Relaxed structures: Si5Ge4Sn

A uniaxial stress strained Si5Ge4Sn along [001]. Positive strain is tensile. Indices refer to the conventional cell of the ordered crystal (Imm2). On the tetragonal axes of the simpler crystal in which Si and Ge aren't told apart, [001] is of the type <001>. The atoms and the rest of the lattice relaxed, so that the only stress is the imposed one.

Si5Ge4Sn (Imm2), relaxed in HSE06 (VASP):
{"group": "Imm2", "cell": {"a": 3.981, "b": 3.986, "c": 28.242}, "sites": [["Ge", "2a", 0, 0, 0.6954], ["Ge", "2b", 0, 0.5, 0.1446], ["Ge", "2b", 0, 0.5, 0.5478], ["Ge", "2b", 0, 0.5, 0.7454], ["Si", "2a", 0, 0, 0.0963], ["Si", "2a", 0, 0, 0.4991], ["Si", "2a", 0, 0, 0.9058], ["Si", "2b", 0, 0.5, 0.3595], ["Si", "2b", 0, 0.5, 0.9526], ["Sn", "2a", 0, 0, 0.3034]]}

Si5Ge4Sn (Imm2), relaxed in PBEsol (VASP):
{"group": "Imm2", "cell": {"a": 3.977, "b": 3.982, "c": 28.205}, "sites": [["Ge", "2a", 0, 0, 0.1445], ["Ge", "2a", 0, 0, 0.5478], ["Ge", "2a", 0, 0, 0.7453], ["Ge", "2b", 0, 0.5, 0.6953], ["Si", "2a", 0, 0, 0.3597], ["Si", "2a", 0, 0, 0.9527], ["Si", "2b", 0, 0.5, 0.0963], ["Si", "2b", 0, 0.5, 0.4992], ["Si", "2b", 0, 0.5, 0.9059], ["Sn", "2b", 0, 0.5, 0.3034]]}

Si5Ge4Sn (Imm2), -2.4% uniaxial strain along [001], relaxed in HSE06 (VASP):
{"group": "Imm2", "cell": {"a": 4.007, "b": 4.013, "c": 27.565}, "sites": [["Ge", "2a", 0, 0, 0.6953], ["Ge", "2b", 0, 0.5, 0.1446], ["Ge", "2b", 0, 0.5, 0.5477], ["Ge", "2b", 0, 0.5, 0.7453], ["Si", "2a", 0, 0, 0.0963], ["Si", "2a", 0, 0, 0.4991], ["Si", "2a", 0, 0, 0.9059], ["Si", "2b", 0, 0.5, 0.3597], ["Si", "2b", 0, 0.5, 0.9526], ["Sn", "2a", 0, 0, 0.3035]]}

Si5Ge4Sn (Imm2), -2.4% uniaxial strain along [001], relaxed in PBEsol (VASP):
{"group": "Imm2", "cell": {"a": 4.005, "b": 4.012, "c": 27.528}, "sites": [["Ge", "2a", 0, 0, 0.6951], ["Ge", "2b", 0, 0.5, 0.1442], ["Ge", "2b", 0, 0.5, 0.5476], ["Ge", "2b", 0, 0.5, 0.7451], ["Si", "2a", 0, 0, 0.0961], ["Si", "2a", 0, 0, 0.4991], ["Si", "2a", 0, 0, 0.9062], ["Si", "2b", 0, 0.5, 0.3601], ["Si", "2b", 0, 0.5, 0.9528], ["Sn", "2a", 0, 0, 0.3037]]}

Si5Ge4Sn (Imm2), -2.4% uniaxial strain along [001], relaxed in r2SCAN (VASP):
{"group": "Imm2", "cell": {"a": 4.008, "b": 4.013, "c": 27.594}, "sites": [["Ge", "2a", 0, 0, 0.1445], ["Ge", "2a", 0, 0, 0.5479], ["Ge", "2a", 0, 0, 0.7451], ["Ge", "2b", 0, 0.5, 0.6952], ["Si", "2a", 0, 0, 0.3597], ["Si", "2a", 0, 0, 0.9527], ["Si", "2b", 0, 0.5, 0.0963], ["Si", "2b", 0, 0.5, 0.4992], ["Si", "2b", 0, 0.5, 0.906], ["Sn", "2b", 0, 0.5, 0.3033]]}

Si5Ge4Sn (Imm2), -1.2% uniaxial strain along [001], relaxed in HSE06 (VASP):
{"group": "Imm2", "cell": {"a": 3.994, "b": 3.999, "c": 27.904}, "sites": [["Ge", "2a", 0, 0, 0.1446], ["Ge", "2a", 0, 0, 0.5478], ["Ge", "2a", 0, 0, 0.7454], ["Ge", "2b", 0, 0.5, 0.6953], ["Si", "2a", 0, 0, 0.3596], ["Si", "2a", 0, 0, 0.9526], ["Si", "2b", 0, 0.5, 0.0963], ["Si", "2b", 0, 0.5, 0.4991], ["Si", "2b", 0, 0.5, 0.9058], ["Sn", "2b", 0, 0.5, 0.3035]]}

Si5Ge4Sn (Imm2), -1.2% uniaxial strain along [001], relaxed in PBEsol (VASP):
{"group": "Imm2", "cell": {"a": 3.991, "b": 3.997, "c": 27.867}, "sites": [["Ge", "2a", 0, 0, 0.1443], ["Ge", "2a", 0, 0, 0.5477], ["Ge", "2a", 0, 0, 0.7452], ["Ge", "2b", 0, 0.5, 0.6952], ["Si", "2a", 0, 0, 0.3599], ["Si", "2a", 0, 0, 0.9527], ["Si", "2b", 0, 0.5, 0.0962], ["Si", "2b", 0, 0.5, 0.4992], ["Si", "2b", 0, 0.5, 0.906], ["Sn", "2b", 0, 0.5, 0.3035]]}

Si5Ge4Sn (Imm2), -1.2% uniaxial strain along [001], relaxed in r2SCAN (VASP):
{"group": "Imm2", "cell": {"a": 3.994, "b": 3.999, "c": 27.933}, "sites": [["Ge", "2a", 0, 0, 0.6952], ["Ge", "2b", 0, 0.5, 0.1445], ["Ge", "2b", 0, 0.5, 0.5479], ["Ge", "2b", 0, 0.5, 0.7452], ["Si", "2a", 0, 0, 0.0964], ["Si", "2a", 0, 0, 0.4992], ["Si", "2a", 0, 0, 0.9059], ["Si", "2b", 0, 0.5, 0.3597], ["Si", "2b", 0, 0.5, 0.9527], ["Sn", "2a", 0, 0, 0.3033]]}

Si5Ge4Sn (Imm2), +1.2% uniaxial strain along [001], relaxed in HSE06 (VASP):
{"group": "Imm2", "cell": {"a": 3.968, "b": 3.973, "c": 28.582}, "sites": [["Ge", "2a", 0, 0, 0.6954], ["Ge", "2b", 0, 0.5, 0.1447], ["Ge", "2b", 0, 0.5, 0.5478], ["Ge", "2b", 0, 0.5, 0.7454], ["Si", "2a", 0, 0, 0.0964], ["Si", "2a", 0, 0, 0.4992], ["Si", "2a", 0, 0, 0.9057], ["Si", "2b", 0, 0.5, 0.3595], ["Si", "2b", 0, 0.5, 0.9526], ["Sn", "2a", 0, 0, 0.3034]]}

Si5Ge4Sn (Imm2), +1.2% uniaxial strain along [001], relaxed in PBEsol (VASP):
{"group": "Imm2", "cell": {"a": 3.964, "b": 3.969, "c": 28.544}, "sites": [["Ge", "2a", 0, 0, 0.1445], ["Ge", "2a", 0, 0, 0.5478], ["Ge", "2a", 0, 0, 0.7453], ["Ge", "2b", 0, 0.5, 0.6953], ["Si", "2a", 0, 0, 0.3596], ["Si", "2a", 0, 0, 0.9527], ["Si", "2b", 0, 0.5, 0.0963], ["Si", "2b", 0, 0.5, 0.4992], ["Si", "2b", 0, 0.5, 0.9058], ["Sn", "2b", 0, 0.5, 0.3034]]}

Si5Ge4Sn (Imm2), +1.2% uniaxial strain along [001], relaxed in r2SCAN (VASP):
{"group": "Imm2", "cell": {"a": 3.968, "b": 3.973, "c": 28.612}, "sites": [["Ge", "2a", 0, 0, 0.6953], ["Ge", "2b", 0, 0.5, 0.1446], ["Ge", "2b", 0, 0.5, 0.5479], ["Ge", "2b", 0, 0.5, 0.7452], ["Si", "2a", 0, 0, 0.0964], ["Si", "2a", 0, 0, 0.4993], ["Si", "2a", 0, 0, 0.9058], ["Si", "2b", 0, 0.5, 0.3596], ["Si", "2b", 0, 0.5, 0.9527], ["Sn", "2a", 0, 0, 0.3033]]}

Si5Ge4Sn (Imm2), +2.4% uniaxial strain along [001], relaxed in HSE06 (VASP):
{"group": "Imm2", "cell": {"a": 3.956, "b": 3.961, "c": 28.921}, "sites": [["Ge", "2a", 0, 0, 0.6955], ["Ge", "2b", 0, 0.5, 0.1447], ["Ge", "2b", 0, 0.5, 0.5478], ["Ge", "2b", 0, 0.5, 0.7455], ["Si", "2a", 0, 0, 0.0964], ["Si", "2a", 0, 0, 0.4991], ["Si", "2a", 0, 0, 0.9057], ["Si", "2b", 0, 0.5, 0.3594], ["Si", "2b", 0, 0.5, 0.9525], ["Sn", "2a", 0, 0, 0.3034]]}

Si5Ge4Sn (Imm2), +2.4% uniaxial strain along [001], relaxed in PBEsol (VASP):
{"group": "Imm2", "cell": {"a": 3.952, "b": 3.956, "c": 28.882}, "sites": [["Ge", "2a", 0, 0, 0.6953], ["Ge", "2b", 0, 0.5, 0.1446], ["Ge", "2b", 0, 0.5, 0.5478], ["Ge", "2b", 0, 0.5, 0.7453], ["Si", "2a", 0, 0, 0.0963], ["Si", "2a", 0, 0, 0.4992], ["Si", "2a", 0, 0, 0.9058], ["Si", "2b", 0, 0.5, 0.3596], ["Si", "2b", 0, 0.5, 0.9526], ["Sn", "2a", 0, 0, 0.3033]]}

Si5Ge4Sn (Imm2), +2.4% uniaxial strain along [001], relaxed in r2SCAN (VASP):
{"group": "Imm2", "cell": {"a": 3.956, "b": 3.961, "c": 28.951}, "sites": [["Ge", "2a", 0, 0, 0.1446], ["Ge", "2a", 0, 0, 0.5479], ["Ge", "2a", 0, 0, 0.7452], ["Ge", "2b", 0, 0.5, 0.6953], ["Si", "2a", 0, 0, 0.3595], ["Si", "2a", 0, 0, 0.9527], ["Si", "2b", 0, 0.5, 0.0964], ["Si", "2b", 0, 0.5, 0.4993], ["Si", "2b", 0, 0.5, 0.9058], ["Sn", "2b", 0, 0.5, 0.3033]]}

Si5Ge4Sn (Imm2), +2.4% uniaxial strain along [001], other dimensions held, relaxed in HSE06 (VASP):
{"group": "Imm2", "cell": {"a": 3.981, "b": 3.986, "c": 28.921}, "sites": [["Ge", "2a", 0, 0, 0.6955], ["Ge", "2b", 0, 0.5, 0.1447], ["Ge", "2b", 0, 0.5, 0.5478], ["Ge", "2b", 0, 0.5, 0.7455], ["Si", "2a", 0, 0, 0.0964], ["Si", "2a", 0, 0, 0.4991], ["Si", "2a", 0, 0, 0.9057], ["Si", "2b", 0, 0.5, 0.3594], ["Si", "2b", 0, 0.5, 0.9525], ["Sn", "2a", 0, 0, 0.3034]]}

Si5Ge4Sn (Imm2), +2.4% uniaxial strain along [001], other dimensions held, relaxed in PBEsol (VASP):
{"group": "Imm2", "cell": {"a": 3.977, "b": 3.982, "c": 28.882}, "sites": [["Ge", "2a", 0, 0, 0.1446], ["Ge", "2a", 0, 0, 0.5478], ["Ge", "2a", 0, 0, 0.7454], ["Ge", "2b", 0, 0.5, 0.6953], ["Si", "2a", 0, 0, 0.3596], ["Si", "2a", 0, 0, 0.9526], ["Si", "2b", 0, 0.5, 0.0963], ["Si", "2b", 0, 0.5, 0.4992], ["Si", "2b", 0, 0.5, 0.9058], ["Sn", "2b", 0, 0.5, 0.3034]]}

Si5Ge4Sn (Imm2), +2.4% uniaxial strain along [001], other dimensions held, relaxed in r2SCAN (VASP):
{"group": "Imm2", "cell": {"a": 3.981, "b": 3.986, "c": 28.951}, "sites": [["Ge", "2a", 0, 0, 0.6953], ["Ge", "2b", 0, 0.5, 0.1446], ["Ge", "2b", 0, 0.5, 0.5479], ["Ge", "2b", 0, 0.5, 0.7453], ["Si", "2a", 0, 0, 0.0964], ["Si", "2a", 0, 0, 0.4993], ["Si", "2a", 0, 0, 0.9058], ["Si", "2b", 0, 0.5, 0.3595], ["Si", "2b", 0, 0.5, 0.9527], ["Sn", "2a", 0, 0, 0.3033]]}
